Relaxed structures: ScZnInO4

In ScZnInO4, every In atom was replaced by Al or Ga. Each began in the structure of ScZnInO4, and the atoms and the lattice relaxed within its symmetry.

ScZnGaO4 (R3m), held on the lattice of ScZnInO4, relaxed in PBEsol:
{"group": "R3m", "cell": {"a": 3.395, "c": 26.38}, "sites": [["Ga", "3a", 0, 0, 0.9989], ["O", "3a", 0, 0, 0.1327], ["O", "3a", 0, 0, 0.2965], ["O", "3a", 0, 0, 0.7], ["O", "3a", 0, 0, 0.8812], ["Sc", "3a", 0, 0, 0.2147], ["Zn", "3a", 0, 0, 0.7759]]}
